Relaxed structures: HfZrTi2O8

A uniaxial stress strained HfZrTi2O8 along [010]. Positive strain is tensile. Indices refer to the conventional cell of the ordered crystal (Pm). The atoms and the rest of the lattice relaxed, so that the only stress is the imposed one.

HfZrTi2O8 (Pm), -0.75% uniaxial strain along [010], relaxed in PBEsol:
{"group": "Pm", "cell": {"a": 6.095, "b": 3.822, "c": 9.404, "beta": 90.0}, "sites": [["Hf", "1b", 0.4973, 0.5, 0.3764], ["O", "1a", 0.0498, 0, 0.6888], ["O", "1a", 0.2521, 0, 0.9967], ["O", "1a", 0.5469, 0, 0.313], ["O", "1a", 0.7513, 0, 0.0035], ["O", "1b", 0.2179, 0.5, 0.4697], ["O", "1b", 0.4808, 0.5, 0.1508], ["O", "1b", 0.7171, 0.5, 0.5281], ["O", "1b", 0.9794, 0.5, 0.8505], ["Ti", "1a", 0.005, 0, 0.8966], ["Ti", "1a", 0.5049, 0, 0.1038], ["Zr", "1b", 0.9974, 0.5, 0.6221]]}

HfZrTi2O8 (Pm), +0.75% uniaxial strain along [010], relaxed in PBEsol:
{"group": "Pm", "cell": {"a": 6.157, "b": 3.879, "c": 9.274, "beta": 90.03}, "sites": [["Hf", "1b", 0.4955, 0.5, 0.3754], ["O", "1a", 0.0327, 0, 0.688], ["O", "1a", 0.2532, 0, 0.9997], ["O", "1a", 0.5293, 0, 0.3138], ["O", "1a", 0.7522, 0, 0.0005], ["O", "1b", 0.2227, 0.5, 0.4754], ["O", "1b", 0.4931, 0.5, 0.1474], ["O", "1b", 0.722, 0.5, 0.5223], ["O", "1b", 0.9914, 0.5, 0.8539], ["Ti", "1a", 0.0061, 0, 0.8978], ["Ti", "1a", 0.5061, 0, 0.1026], ["Zr", "1b", 0.9958, 0.5, 0.6231]]}

HfZrTi2O8 (Pm), +1.5% uniaxial strain along [010], relaxed in PBEsol:
{"group": "Pm", "cell": {"a": 6.187, "b": 3.908, "c": 9.211, "beta": 90.03}, "sites": [["Hf", "1b", 0.4942, 0.5, 0.3748], ["O", "1a", 0.021, 0, 0.6878], ["O", "1a", 0.2559, 0, 0.9994], ["O", "1a", 0.518, 0, 0.3141], ["O", "1a", 0.7548, 0, 0.0008], ["O", "1b", 0.2258, 0.5, 0.4798], ["O", "1b", 0.4991, 0.5, 0.146], ["O", "1b", 0.7252, 0.5, 0.5178], ["O", "1b", 0.9976, 0.5, 0.8555], ["Ti", "1a", 0.0069, 0, 0.8984], ["Ti", "1a", 0.507, 0, 0.1021], ["Zr", "1b", 0.9945, 0.5, 0.6236]]}

HfZrTi2O8 (Pm), +1.5% uniaxial strain along [010], other dimensions held, relaxed in PBEsol:
{"group": "Pm", "cell": {"a": 6.124, "b": 3.908, "c": 9.338, "beta": 90.02}, "sites": [["Hf", "1b", 0.4946, 0.5, 0.3742], ["O", "1a", 0.0213, 0, 0.6884], ["O", "1a", 0.2563, 0, 0.9987], ["O", "1a", 0.5184, 0, 0.3134], ["O", "1a", 0.7553, 0, 0.0015], ["O", "1b", 0.2254, 0.5, 0.4799], ["O", "1b", 0.4983, 0.5, 0.1477], ["O", "1b", 0.7249, 0.5, 0.5175], ["O", "1b", 0.997, 0.5, 0.8538], ["Ti", "1a", 0.0068, 0, 0.8971], ["Ti", "1a", 0.5068, 0, 0.1034], ["Zr", "1b", 0.9948, 0.5, 0.6242]]}
